Relaxed structures: HfSiO4

The amount of Re in HfSiO4 was varied, by putting it in place of one Si atom in cells of 48 and 24 atoms. In each cell the atoms and the lattice relaxed.

HfSiO4 (I41/amd), relaxed in PBEsol (our DFT code):
{"group": "I4_1/amd", "origin": 2, "cell": {"a": 6.582, "c": 5.966}, "sites": [["Hf", "4b", 0, 0.25, 0.375], ["O", "16h", 0, 0.0652, 0.6931], ["Si", "4a", 0, 0.25, 0.875]]}

HfSiO4 (I41/amd), relaxed in WC (GPAW):
{"group": "I4_1/amd", "origin": 2, "cell": {"a": 6.598, "c": 5.983}, "sites": [["Hf", "4b", 0, 0.25, 0.375], ["O", "16h", 0, 0.0651, 0.6921], ["Si", "4a", 0, 0.25, 0.875]]}

HfSiO4 (I41/amd), relaxed in MS0 (VASP):
{"group": "I4_1/amd", "origin": 2, "cell": {"a": 6.556, "c": 5.964}, "sites": [["Hf", "4b", 0, 0.25, 0.375], ["O", "16h", 0, 0.0651, 0.6939], ["Si", "4a", 0, 0.25, 0.875]]}

Re substituting for Si in HfSiO4 (I41/amd), 12.5% Re, spin-polarized, relaxed in PBEsol (our DFT code) (doubtful: the run may have ended in a false, metastable or unconverged electronic or spin state):
{"group": "I-42m", "cell": {"a": 9.329, "c": 12.124}, "sites": [["Hf", "4c", 0, 0.5, 0], ["Hf", "4e", 0, 0, 0.2406], ["Hf", "8i", 0.2484, 0.2484, 0.1303], ["O", "8i", 0.0929, 0.0929, 0.0884], ["O", "8i", 0.0946, 0.0946, 0.6125], ["O", "8i", 0.1574, 0.1574, 0.2829], ["O", "8i", 0.1593, 0.1593, 0.7927], ["O", "16j", 0.0895, 0.4056, 0.1597], ["O", "16j", 0.1525, 0.3367, 0.4689], ["Re", "2b", 0, 0, 0.5], ["Si", "2a", 0, 0, 0], ["Si", "4d", 0, 0.5, 0.25], ["Si", "8i", 0.2462, 0.2462, 0.3785]]}

Re substituting for Si in HfSiO4 (I41/amd), 12.5% Re, spin-polarized, relaxed in r2SCAN (our DFT code) (doubtful):
{"group": "I-42m", "cell": {"a": 9.317, "c": 12.18}, "sites": [["Hf", "4c", 0, 0.5, 0], ["Hf", "4e", 0, 0, 0.2394], ["Hf", "8i", 0.2489, 0.2489, 0.1313], ["O", "8i", 0.0932, 0.0932, 0.0871], ["O", "8i", 0.0938, 0.0938, 0.6153], ["O", "8i", 0.1577, 0.1577, 0.2834], ["O", "8i", 0.1592, 0.1592, 0.7958], ["O", "16j", 0.0892, 0.4054, 0.1608], ["O", "16j", 0.1511, 0.3351, 0.4685], ["Re", "2b", 0, 0, 0.5], ["Si", "2a", 0, 0, 0], ["Si", "4d", 0, 0.5, 0.25], ["Si", "8i", 0.2456, 0.2456, 0.3791]]}

Re substituting for Si in HfSiO4 (I41/amd), 25% Re, spin-polarized, relaxed in PBEsol (our DFT code):
{"group": "P-4m2", "cell": {"a": 6.6, "c": 6.207}, "sites": [["Hf", "1a", 0, 0, 0], ["Hf", "1c", 0.5, 0.5, 0.5], ["Hf", "2g", 0, 0.5, 0.7787], ["O", "4j", 0, 0.1897, 0.7232], ["O", "4j", 0, 0.3186, 0.0847], ["O", "4k", 0.1845, 0.5, 0.4433], ["O", "4k", 0.3164, 0.5, 0.8224], ["Re", "1d", 0, 0, 0.5], ["Si", "1b", 0.5, 0.5, 0], ["Si", "2g", 0, 0.5, 0.2661]]}

Re substituting for Si in HfSiO4 (I41/amd), 25% Re, spin-polarized, relaxed in WC (GPAW):
{"group": "P-4m2", "cell": {"a": 6.613, "c": 6.215}, "sites": [["Hf", "1a", 0, 0, 0], ["Hf", "1c", 0.5, 0.5, 0.5], ["Hf", "2g", 0, 0.5, 0.7769], ["O", "4j", 0, 0.1892, 0.7225], ["O", "4j", 0, 0.3184, 0.0832], ["O", "4k", 0.1843, 0.5, 0.4445], ["O", "4k", 0.3165, 0.5, 0.821], ["Re", "1d", 0, 0, 0.5], ["Si", "1b", 0.5, 0.5, 0], ["Si", "2g", 0, 0.5, 0.2656]]}

Re substituting for Si in HfSiO4 (I41/amd), 25% Re, spin-polarized, relaxed in r2SCAN (our DFT code):
{"group": "P-4m2", "cell": {"a": 6.601, "c": 6.228}, "sites": [["Hf", "1a", 0, 0, 0], ["Hf", "1c", 0.5, 0.5, 0.5], ["Hf", "2g", 0, 0.5, 0.7819], ["O", "4j", 0, 0.1901, 0.7236], ["O", "4j", 0, 0.3189, 0.0873], ["O", "4k", 0.1849, 0.5, 0.4408], ["O", "4k", 0.3164, 0.5, 0.8249], ["Re", "1d", 0, 0, 0.5], ["Si", "1b", 0.5, 0.5, 0], ["Si", "2g", 0, 0.5, 0.2666]]}

Re substituting for Si in HfSiO4 (I41/amd), 25% Re, spin-polarized, relaxed in MS0 (VASP):
{"group": "P-4m2", "cell": {"a": 6.578, "c": 6.227}, "sites": [["Hf", "1a", 0, 0, 0], ["Hf", "1c", 0.5, 0.5, 0.5], ["Hf", "2g", 0, 0.5, 0.784], ["O", "4j", 0, 0.1909, 0.7251], ["O", "4j", 0, 0.3189, 0.0862], ["O", "4k", 0.1859, 0.5, 0.4406], ["O", "4k", 0.3158, 0.5, 0.8246], ["Re", "1d", 0, 0, 0.5], ["Si", "1b", 0.5, 0.5, 0], ["Si", "2g", 0, 0.5, 0.267]]}
